Crystal record: AuIn2BiSe2 (I-4m2)

AuIn2BiSe2 was modelled from CuIn2AsSe2 (I-4m2) by replacing As by Bi, then replacing Cu by Au.

r2SCAN: meta-GGA DFT (our DFT code), gave the structure
PBEsol: plane-wave DFT (our DFT code), relaxed for itself
PET-MAD-S 1.6: machine-learned potential, relaxed for itself
LDA: plane-wave DFT (VASP), at the r2SCAN geometry

Computing times, on virtual CPUs of a shared AMD EPYC server
Method | k-points | One run
r2SCAN (our DFT code) | 8×8×8 | 2 min on 1 CPU
PBEsol (our DFT code) | 8×8×8 | 85 s on 1 CPU
LDA (VASP) | 8×8×8 | not given
r2SCAN+SOC (our DFT code) | 8×8×8 | 2.4 min on 2 CPUs
HSE06 (our DFT code) | 8×8×8 | 2.7 min on 12 CPUs
PET-MAD-S 1.6 | n/a | under 1 s on 1 CPU
One run is the wall time to compute the 6-atom cell from scratch, at fixed geometry with those k-points, plus any analysis of its bands, orbitals and charges, which differs between methods.

A machine-learned potential finds that this structure, once disturbed, distorts and gains at least 51 meV per atom. The density of states is a broadened average over interpolated bands, and can be 20% or more from the value at the Fermi level itself.

The crystal is tetragonal (I-4m2). Its primitive cell in fractional coordinates:
a, b, c = 4.501, 4.501, 9.74 Å; α, β, γ = 103.36°, 76.64°, 90°
Au 0 0 0
Bi 0.25 0.25 0.5
Se 0.5732 0.9268 0.8535
Se 0.9268 0.5732 0.1465
In 0.3463 0.6537 0.3075
In 0.6537 0.3463 0.6925

Property | Method and value
Formation energy (eV/atom) | r2SCAN gives −0.226, PBEsol gives −0.101, PET-MAD-S 1.6 gives −0.222
Volume per atom (Å³) | r2SCAN gives 31.07, PBEsol gives 30.47, PET-MAD-S 1.6 gives 30.81
Density of states at E_F (states/eV per atom) | r2SCAN gives 0.09, PBEsol gives 0.17, LDA gives 0.20
Highest phonon at Γ (cm⁻¹) | PBEsol gives 183, PET-MAD-S 1.6 gives 197

It has no band gap in r2SCAN. It has none in HSE06 either.

At 0 K, r2SCAN finds a vibration that is very soft or unstable.